Relaxed structures: SrTiN2

In SrTiN2 at 20 GPa, every Ti atom was replaced by Zr, Mo, Sn or Hf. Each began in the structure of SrTiN2, and the atoms and the lattice relaxed at 20 GPa within its symmetry.

SrZrN2 (P4/nmm), at 20 GPa, relaxed in PBEsol (VASP):
{"group": "P4/nmm", "origin": 2, "cell": {"a": 3.868, "c": 7.807}, "sites": [["N", "2b", 0.25, 0.75, 0.5], ["N", "2c", 0.25, 0.25, 0.8499], ["Sr", "2c", 0.25, 0.25, 0.1504], ["Zr", "2c", 0.25, 0.25, 0.5997]]}

SrMoN2 (P4/nmm), at 20 GPa, spin-polarized, relaxed in PBEsol (VASP):
{"group": "P4/nmm", "origin": 2, "cell": {"a": 3.728, "c": 7.572}, "sites": [["Mo", "2c", 0.25, 0.25, 0.6028], ["N", "2b", 0.25, 0.75, 0.5], ["N", "2c", 0.25, 0.25, 0.8437], ["Sr", "2c", 0.25, 0.25, 0.1601]]}

SrSnN2 (P4/nmm), at 20 GPa, relaxed in PBEsol (VASP):
{"group": "P4/nmm", "origin": 2, "cell": {"a": 3.804, "c": 7.915}, "sites": [["N", "2b", 0.25, 0.75, 0.5], ["N", "2c", 0.25, 0.25, 0.859], ["Sn", "2c", 0.25, 0.25, 0.6111], ["Sr", "2c", 0.25, 0.25, 0.1492]]}

SrHfN2 (P4/nmm), at 20 GPa, relaxed in PBEsol (VASP):
{"group": "P4/nmm", "origin": 2, "cell": {"a": 3.851, "c": 7.758}, "sites": [["Hf", "2c", 0.25, 0.25, 0.597], ["N", "2b", 0.25, 0.75, 0.5], ["N", "2c", 0.25, 0.25, 0.8471], ["Sr", "2c", 0.25, 0.25, 0.1501]]}
